Relaxed structures: Mg8Si3GeO16

In Mg8Si3GeO16, every Ge atom was replaced by Ti or Sn. Each began in the structure of Mg8Si3GeO16, and the atoms and the lattice relaxed within its symmetry.

Mg8TiSi3O16 (Pm), relaxed in PBEsol (VASP):
{"group": "Pm", "cell": {"a": 4.825, "b": 5.999, "c": 10.232, "beta": 90.0}, "sites": [["Mg", "1a", 0.0079, 0, 0.7221], ["Mg", "1a", 0.494, 0, 0.2264], ["Mg", "1b", 0.5094, 0.5, 0.7733], ["Mg", "1b", 0.9922, 0.5, 0.2789], ["Mg", "2c", 0.0026, 0.2472, 0.9978], ["Mg", "2c", 0.4985, 0.2492, 0.5008], ["O", "1a", 0.2331, 0, 0.9064], ["O", "1a", 0.2637, 0, 0.412], ["O", "1a", 0.7178, 0, 0.0529], ["O", "1a", 0.7754, 0, 0.5549], ["O", "1b", 0.2227, 0.5, 0.4458], ["O", "1b", 0.2669, 0.5, 0.9354], ["O", "1b", 0.7339, 0.5, 0.591], ["O", "1b", 0.8103, 0.5, 0.0933], ["O", "2c", 0.2225, 0.2819, 0.6619], ["O", "2c", 0.2642, 0.2648, 0.168], ["O", "2c", 0.7216, 0.218, 0.8362], ["O", "2c", 0.7735, 0.2179, 0.3387], ["Si", "1a", 0.5717, 0, 0.9051], ["Si", "1a", 0.9258, 0, 0.4077], ["Si", "1b", 0.0726, 0.5, 0.5931], ["Ti", "1b", 0.4368, 0.5, 0.0948]]}

Mg8SnSi3O16 (Pm), relaxed in PBEsol (VASP):
{"group": "Pm", "cell": {"a": 4.875, "b": 6.013, "c": 10.271, "beta": 90.11}, "sites": [["Mg", "1a", 0.0081, 0, 0.7204], ["Mg", "1a", 0.4899, 0, 0.2286], ["Mg", "1b", 0.5082, 0.5, 0.7715], ["Mg", "1b", 0.9979, 0.5, 0.2815], ["Mg", "2c", 0.0101, 0.2437, 0.9953], ["Mg", "2c", 0.4956, 0.2487, 0.5014], ["O", "1a", 0.2369, 0, 0.9037], ["O", "1a", 0.2569, 0, 0.4152], ["O", "1a", 0.7156, 0, 0.0522], ["O", "1a", 0.7717, 0, 0.555], ["O", "1b", 0.2225, 0.5, 0.4468], ["O", "1b", 0.2585, 0.5, 0.9271], ["O", "1b", 0.7349, 0.5, 0.5908], ["O", "1b", 0.8423, 0.5, 0.0935], ["O", "2c", 0.2204, 0.2819, 0.661], ["O", "2c", 0.2513, 0.2521, 0.1721], ["O", "2c", 0.7216, 0.2182, 0.8365], ["O", "2c", 0.7694, 0.2181, 0.3397], ["Si", "1a", 0.5728, 0, 0.9042], ["Si", "1a", 0.922, 0, 0.4083], ["Si", "1b", 0.071, 0.5, 0.5931], ["Sn", "1b", 0.4539, 0.5, 0.0962]]}
